Relaxed structures: Al5BN6

In Al5BN6, every N atom was replaced by P, As or Sb. Each began in the structure of Al5BN6, and the atoms and the lattice relaxed within its symmetry.

Al5BN6 (P3m1), unstable to distortion according to a learned potential, relaxed in LDA (GPAW):
{"group": "P3m1", "cell": {"a": 3.017, "c": 14.577}, "sites": [["Al", "1b", "1/3", "2/3", 0.3387], ["Al", "1b", "1/3", "2/3", 0.9934], ["Al", "1c", "2/3", "1/3", 0.166], ["Al", "1c", "2/3", "1/3", 0.5113], ["Al", "1c", "2/3", "1/3", 0.8205], ["B", "1b", "1/3", "2/3", 0.676], ["N", "1b", "1/3", "2/3", 0.1221], ["N", "1b", "1/3", "2/3", 0.4674], ["N", "1b", "1/3", "2/3", 0.7791], ["N", "1c", "2/3", "1/3", 0.2948], ["N", "1c", "2/3", "1/3", 0.6415], ["N", "1c", "2/3", "1/3", 0.9493]]}

Al5BN6 (P3m1), unstable to distortion according to a learned potential, relaxed in LAK (VASP):
{"group": "P3m1", "cell": {"a": 3.041, "c": 14.657}, "sites": [["Al", "1b", "1/3", "2/3", 0.3382], ["Al", "1b", "1/3", "2/3", 0.9937], ["Al", "1c", "2/3", "1/3", 0.166], ["Al", "1c", "2/3", "1/3", 0.5102], ["Al", "1c", "2/3", "1/3", 0.8209], ["B", "1b", "1/3", "2/3", 0.6763], ["N", "1b", "1/3", "2/3", 0.1225], ["N", "1b", "1/3", "2/3", 0.4669], ["N", "1b", "1/3", "2/3", 0.7802], ["N", "1c", "2/3", "1/3", 0.2947], ["N", "1c", "2/3", "1/3", 0.6403], ["N", "1c", "2/3", "1/3", 0.9499]]}

Al5BP6 (P3m1), relaxed in r2SCAN (VASP):
{"group": "P3m1", "cell": {"a": 3.758, "c": 18.734}, "sites": [["Al", "1b", "1/3", "2/3", 0.3394], ["Al", "1b", "1/3", "2/3", 0.9961], ["Al", "1c", "2/3", "1/3", 0.1677], ["Al", "1c", "2/3", "1/3", 0.5109], ["Al", "1c", "2/3", "1/3", 0.8246], ["B", "1b", "1/3", "2/3", 0.6722], ["P", "1b", "1/3", "2/3", 0.1223], ["P", "1b", "1/3", "2/3", 0.4656], ["P", "1b", "1/3", "2/3", 0.7785], ["P", "1c", "2/3", "1/3", 0.2939], ["P", "1c", "2/3", "1/3", 0.6382], ["P", "1c", "2/3", "1/3", 0.9507]]}

Al5BP6 (P3m1), relaxed in PBEsol (VASP):
{"group": "P3m1", "cell": {"a": 3.749, "c": 18.747}, "sites": [["Al", "1b", "1/3", "2/3", 0.3398], ["Al", "1b", "1/3", "2/3", 0.9961], ["Al", "1c", "2/3", "1/3", 0.1679], ["Al", "1c", "2/3", "1/3", 0.5116], ["Al", "1c", "2/3", "1/3", 0.8243], ["B", "1b", "1/3", "2/3", 0.6718], ["P", "1b", "1/3", "2/3", 0.1221], ["P", "1b", "1/3", "2/3", 0.4658], ["P", "1b", "1/3", "2/3", 0.7777], ["P", "1c", "2/3", "1/3", 0.2939], ["P", "1c", "2/3", "1/3", 0.6389], ["P", "1c", "2/3", "1/3", 0.9502]]}

Al5BP6 (P3m1), relaxed in LAK (VASP):
{"group": "P3m1", "cell": {"a": 3.779, "c": 18.801}, "sites": [["Al", "1b", "1/3", "2/3", 0.3391], ["Al", "1b", "1/3", "2/3", 0.9961], ["Al", "1c", "2/3", "1/3", 0.1677], ["Al", "1c", "2/3", "1/3", 0.5104], ["Al", "1c", "2/3", "1/3", 0.8246], ["B", "1b", "1/3", "2/3", 0.6724], ["P", "1b", "1/3", "2/3", 0.1226], ["P", "1b", "1/3", "2/3", 0.4655], ["P", "1b", "1/3", "2/3", 0.7789], ["P", "1c", "2/3", "1/3", 0.294], ["P", "1c", "2/3", "1/3", 0.6378], ["P", "1c", "2/3", "1/3", 0.951]]}

Al5BAs6 (P3m1), relaxed in PBEsol (VASP):
{"group": "P3m1", "cell": {"a": 3.903, "c": 19.477}, "sites": [["Al", "1b", "1/3", "2/3", 0.3392], ["Al", "1b", "1/3", "2/3", 0.9964], ["Al", "1c", "2/3", "1/3", 0.1678], ["Al", "1c", "2/3", "1/3", 0.5107], ["Al", "1c", "2/3", "1/3", 0.825], ["As", "1b", "1/3", "2/3", 0.1223], ["As", "1b", "1/3", "2/3", 0.4653], ["As", "1b", "1/3", "2/3", 0.779], ["As", "1c", "2/3", "1/3", 0.2938], ["As", "1c", "2/3", "1/3", 0.6381], ["As", "1c", "2/3", "1/3", 0.9509], ["B", "1b", "1/3", "2/3", 0.6715]]}

Al5BAs6 (P3m1), relaxed in LAK (VASP):
{"group": "P3m1", "cell": {"a": 3.947, "c": 19.627}, "sites": [["Al", "1b", "1/3", "2/3", 0.3387], ["Al", "1b", "1/3", "2/3", 0.9964], ["Al", "1c", "2/3", "1/3", 0.1676], ["Al", "1c", "2/3", "1/3", 0.5096], ["Al", "1c", "2/3", "1/3", 0.8253], ["As", "1b", "1/3", "2/3", 0.1227], ["As", "1b", "1/3", "2/3", 0.465], ["As", "1b", "1/3", "2/3", 0.78], ["As", "1c", "2/3", "1/3", 0.2939], ["As", "1c", "2/3", "1/3", 0.6372], ["As", "1c", "2/3", "1/3", 0.9516], ["B", "1b", "1/3", "2/3", 0.6721]]}

Al5BSb6 (P3m1), relaxed in PBEsol (VASP):
{"group": "P3m1", "cell": {"a": 4.237, "c": 21.174}, "sites": [["Al", "1b", "1/3", "2/3", 0.3396], ["Al", "1b", "1/3", "2/3", 0.9965], ["Al", "1c", "2/3", "1/3", 0.168], ["Al", "1c", "2/3", "1/3", 0.5112], ["Al", "1c", "2/3", "1/3", 0.8251], ["B", "1b", "1/3", "2/3", 0.6699], ["Sb", "1b", "1/3", "2/3", 0.1224], ["Sb", "1b", "1/3", "2/3", 0.4655], ["Sb", "1b", "1/3", "2/3", 0.7789], ["Sb", "1c", "2/3", "1/3", 0.294], ["Sb", "1c", "2/3", "1/3", 0.6381], ["Sb", "1c", "2/3", "1/3", 0.9509]]}

Al5BSb6 (P3m1), relaxed in LDA (GPAW):
{"group": "P3m1", "cell": {"a": 4.19, "c": 20.947}, "sites": [["Al", "1b", "1/3", "2/3", 0.3396], ["Al", "1b", "1/3", "2/3", 0.9965], ["Al", "1c", "2/3", "1/3", 0.168], ["Al", "1c", "2/3", "1/3", 0.5112], ["Al", "1c", "2/3", "1/3", 0.8251], ["B", "1b", "1/3", "2/3", 0.6701], ["Sb", "1b", "1/3", "2/3", 0.1224], ["Sb", "1b", "1/3", "2/3", 0.4654], ["Sb", "1b", "1/3", "2/3", 0.7788], ["Sb", "1c", "2/3", "1/3", 0.2939], ["Sb", "1c", "2/3", "1/3", 0.6381], ["Sb", "1c", "2/3", "1/3", 0.9509]]}

Al5BSb6 (P3m1), relaxed in LAK (VASP):
{"group": "P3m1", "cell": {"a": 4.316, "c": 21.484}, "sites": [["Al", "1b", "1/3", "2/3", 0.3389], ["Al", "1b", "1/3", "2/3", 0.9965], ["Al", "1c", "2/3", "1/3", 0.1676], ["Al", "1c", "2/3", "1/3", 0.5102], ["Al", "1c", "2/3", "1/3", 0.8254], ["B", "1b", "1/3", "2/3", 0.6707], ["Sb", "1b", "1/3", "2/3", 0.1227], ["Sb", "1b", "1/3", "2/3", 0.4652], ["Sb", "1b", "1/3", "2/3", 0.7799], ["Sb", "1c", "2/3", "1/3", 0.2939], ["Sb", "1c", "2/3", "1/3", 0.6373], ["Sb", "1c", "2/3", "1/3", 0.9516]]}
